Crystal record: SrAg2Te2 (C2/c)

This crystal was built from SrAg2Te2 (P-3m1) by relaxing it anew from a structure of space group C2/c.

Structure relaxed by HSE06 in our DFT code. Also run on that structure: G0W0@r2SCAN (VASP). Relaxed separately: r2SCAN (our DFT code).

Computing times, on virtual CPUs of a shared AMD EPYC server
Method | k-points | One run
HSE06 (our DFT code) | 5×5×4 | 75 s on 6 CPUs
r2SCAN (our DFT code) | 5×5×4 | 1.8 min on 1 CPU
r2SCAN-L (VASP) | 5×5×4 | not given
HISS (our DFT code) | 3×3×3 | 83 s on 2 CPUs
G0W0@r2SCAN (VASP) | 3×3×2 | not given
evGW0@r2SCAN (VASP) | 2×2×2 | not given
One run is the wall time to compute the 10-atom cell from scratch, at fixed geometry with those k-points, plus any analysis of its bands, orbitals and charges, which differs between methods. Semilocal runs correct the energies, forces and stresses of HISS (our DFT code) for a coarse k-mesh, and a single run's time leaves them out.

The G0W0@r2SCAN gap is rough, as its basis and k-mesh aren't fully converged. Spin-orbit coupling is left out of the properties listed below, though the crystal holds Te.

The crystal is monoclinic (C2/c). Its primitive cell in POSCAR format:
SrAg2Te2
1.0
2.5449 -8.9322 0.0032
2.5449 8.9322 0.0032
-0.4451 0 6.9812
Sr Ag Te
2 4 4
Direct
0.6855 0.3145 0.75
0.3145 0.6855 0.25
0.1695 0.3018 0.6341
0.8305 0.6982 0.3659
0.6982 0.8305 0.8659
0.3018 0.1695 0.1341
0.3066 0.6934 0.75
0.6934 0.3066 0.25
0.0659 0.9341 0.75
0.9341 0.0659 0.25

Property | Method and value
Band gap (eV) | HSE06 gives 1.82, G0W0@r2SCAN gives 2.04, r2SCAN gives 1.49
Formation energy (eV/atom) | HSE06 gives −0.825, r2SCAN gives −0.805
Volume per atom (Å³) | HSE06 gives 31.74, r2SCAN gives 31.26
Bulk modulus (GPa) | HSE06 gives 32

In HSE06 the gap is direct. The self-consistent evGW0@r2SCAN in the program VASP gives a band gap of 1.99 eV. LDA in the program GPAW disagrees on the band gap, giving 0.87 eV.

At 0 K, PBEsol in our DFT code finds a vibration that is very soft or unstable, though the hybrid HISS in our DFT code finds no imaginary vibration at the zone centre. In HSE06 another structure, of space group P-3m1, lies 76 meV/atom lower.